Relaxed structures: Cu2CdSnSe4

A uniaxial stress strained Cu2CdSnSe4 along [110]. Positive strain is tensile. The atoms and the rest of the lattice relaxed, so that the only stress is the imposed one.

Cu2CdSnSe4 (I-42m), +1% uniaxial strain along [110], relaxed in r2SCAN (VASP):
{"group": "Fmm2", "cell": {"a": 8.283, "b": 8.365, "c": 11.393}, "sites": [["Cd", "4a", 0, 0, 0.0006], ["Cu", "8b", 0.25, 0.25, 0.2506], ["Se", "8c", 0, 0.2436, 0.6402], ["Se", "8d", 0.2438, 0, 0.3588], ["Sn", "4a", 0, 0, 0.5002]]}

Cu2CdSnSe4 (I-42m), +1% uniaxial strain along [110], relaxed in PBEsol (GPAW):
{"group": "Fmm2", "cell": {"a": 8.216, "b": 8.298, "c": 11.325}, "sites": [["Cd", "4a", 0, 0, 0.0005], ["Cu", "8b", 0.25, 0.25, 0.2507], ["Se", "8c", 0, 0.2458, 0.6412], ["Se", "8d", 0.2461, 0, 0.3577], ["Sn", "4a", 0, 0, 0.5002]]}

Cu2CdSnSe4 (I-42m), +2% uniaxial strain along [110], relaxed in r2SCAN (VASP):
{"group": "Fmm2", "cell": {"a": 8.285, "b": 8.447, "c": 11.313}, "sites": [["Cd", "4a", 0, 0, 0.0011], ["Cu", "8b", 0.25, 0.25, 0.2513], ["Se", "8c", 0, 0.2433, 0.6399], ["Se", "8d", 0.2438, 0, 0.3581], ["Sn", "4a", 0, 0, 0.5004]]}

Cu2CdSnSe4 (I-42m), +2% uniaxial strain along [110], relaxed in PBEsol (GPAW):
{"group": "Fmm2", "cell": {"a": 8.218, "b": 8.38, "c": 11.245}, "sites": [["Cd", "4a", 0, 0, 0.001], ["Cu", "8b", 0.25, 0.25, 0.2513], ["Se", "8c", 0, 0.2456, 0.6409], ["Se", "8d", 0.246, 0, 0.357], ["Sn", "4a", 0, 0, 0.5005]]}

Cu2CdSnSe4 (I-42m), +3% uniaxial strain along [110], relaxed in r2SCAN (VASP):
{"group": "Fmm2", "cell": {"a": 8.289, "b": 8.53, "c": 11.233}, "sites": [["Cd", "4a", 0, 0, 0.0016], ["Cu", "8b", 0.25, 0.25, 0.2517], ["Se", "8c", 0, 0.243, 0.6397], ["Se", "8d", 0.2437, 0, 0.3575], ["Sn", "4a", 0, 0, 0.5007]]}

Cu2CdSnSe4 (I-42m), +3% uniaxial strain along [110], relaxed in PBEsol (GPAW):
{"group": "Fmm2", "cell": {"a": 8.222, "b": 8.462, "c": 11.163}, "sites": [["Cd", "4a", 0, 0, 0.0015], ["Cu", "8b", 0.25, 0.25, 0.2519], ["Se", "8c", 0, 0.2455, 0.6407], ["Se", "8d", 0.2459, 0, 0.3563], ["Sn", "4a", 0, 0, 0.5008]]}

Cu2CdSnSe4 (I-42m), +3% uniaxial strain along [110], other dimensions held, relaxed in r2SCAN (VASP):
{"group": "Fmm2", "cell": {"a": 8.282, "b": 8.53, "c": 11.473}, "sites": [["Cd", "4a", 0, 0, 0.0016], ["Cu", "8b", 0.25, 0.25, 0.2515], ["Se", "8c", 0, 0.2428, 0.639], ["Se", "8d", 0.2437, 0, 0.3583], ["Sn", "4a", 0, 0, 0.5007]]}

Cu2CdSnSe4 (I-42m), +3% uniaxial strain along [110], other dimensions held, relaxed in PBEsol (GPAW):
{"group": "Fmm2", "cell": {"a": 8.215, "b": 8.462, "c": 11.407}, "sites": [["Cd", "4a", 0, 0, 0.0014], ["Cu", "8b", 0.25, 0.25, 0.2518], ["Se", "8c", 0, 0.2453, 0.6401], ["Se", "8d", 0.2458, 0, 0.357], ["Sn", "4a", 0, 0, 0.5007]]}
